Crystal record: Ag6GeWS8 (Pm)

This crystal was built from Ag6GeMoS8 (Pm; itself made from Cu3AsS4 by substitution) by replacing Mo by W.

Method
The geometry is from PBEsol (our DFT code, 420 eV cutoff) under symmetry constraints. Single-point runs followed with the hybrid HSE06@PBE (GPAW). Values from the machine-learned potential PET-OMat-S follow a separate relaxation.

Computing times, on virtual CPUs of a shared Intel Xeon (Granite Rapids) server
Method | k-points | One run
PBEsol (our DFT code) | 4×4×4 | 3.5 min on 2 CPUs
r2SCAN+rVV10 (our DFT code) | 4×4×4 | 4.1 min on 2 CPUs
HSE06@PBE (GPAW) | 2×2×2 | not given
PET-OMat-S | n/a | under 1 s on 1 CPU
One run is the wall time to compute the 16-atom cell from scratch, at fixed geometry with those k-points, plus any analysis of its bands, orbitals and charges, which differs between methods.

Spin-orbit coupling is left out of the properties listed below, though the crystal holds W. The formation energy's elemental references include the S8 molecule. In PBEsol, the conduction edge lies off the points of symmetry and was only roughly located, which at times puts the electron mass 10% or more off.

Structure
The crystal is monoclinic (Pm). Its primitive cell in fractional coordinates:
a, b, c = 6.621, 7.738, 6.823 Å; α, β, γ = 90°, 89.22°, 90°
S 0.3897 0.2587 0.6701
S 0.8842 0.2358 0.3329
S 0.8842 0.7642 0.3329
S 0.3897 0.7413 0.6701
S 0.3726 0.5 0.1269
S 0.8903 0 0.8756
S 0.331 0 0.1814
S 0.8303 0.5 0.8215
Ge 0.494 0.5 0.82
W 0.998 0 0.1811
Ag 0.0004 0.5 0.1405
Ag 0.5109 0.2654 0.3245
Ag 0.5109 0.7346 0.3245
Ag 0.0195 0.7428 0.6747
Ag 0.5145 0 0.8485
Ag 0.0195 0.2572 0.6747

Properties
Property | Method and value
Band gap (eV) | PBEsol gives 0.74, HSE06@PBE gives 1.76
Formation energy (eV/atom) | PBEsol gives −0.244, PET-OMat-S gives −0.255
Volume per atom (Å³) | PBEsol gives 21.85, PET-OMat-S gives 23.46
Bulk modulus (GPa) | PET-OMat-S gives 46
Harmonic-mean electron mass (m_e) | PBEsol gives 0.906

In PBEsol the gap is indirect; the valence edge is mainly S p and Ag d.

Stability
At 0 K, PET-OMat-S finds no imaginary vibration in a supercell of 32 atoms.